Computed properties of W3SnSe5Te3 (Pm)

W3SnSe5Te3 was derived from W3MoSe5Te3 (Pm; itself made from WSe2 by substitution) by replacing Mo by Sn.

PBE+D3(BJ): plane-wave DFT (VASP), gave the structure

Computing times, on virtual CPUs of a shared server
Method | k-points | One run
PBE+D3(BJ) (VASP) | 6×10×3 | 2.7 min on 8 CPUs
One run is the wall time to compute the 12-atom cell from scratch, at fixed geometry with those k-points, plus any analysis of its bands, orbitals and charges, which differs between methods.

The density of states is a broadened average over interpolated bands, and can be 20% or more from the value at the Fermi level itself.

The crystal is monoclinic (Pm). Its primitive cell in POSCAR format:
W3SnSe5Te3
1.0
0 0.0003 -6.27
-3.4497 0 0
0 12.9026 0.0048
Se Sn Te W
5 1 3 3
Direct
0.6932 0 0.6218
0.691 0 0.8791
0.3337 0 0.122
0.1328 0.5 0.6196
0.1362 0.5 0.8809
0.3442 0 0.7498
0.836 0.5 0.1084
0.8355 0.5 0.3837
0.3338 0 0.391
0.6547 0 0.2461
0.8349 0.5 0.751
0.174 0.5 0.2465

Formation energy (eV/atom): PBE+D3(BJ) gives −0.163
Volume per atom (Å³): PBE+D3(BJ) gives 23.26
Density of states within 0.4 eV of E_F (states/eV per atom): PBE+D3(BJ) gives 0.29

It has no band gap in PBE+D3(BJ), and the states at the Fermi level are mainly W d and Se p.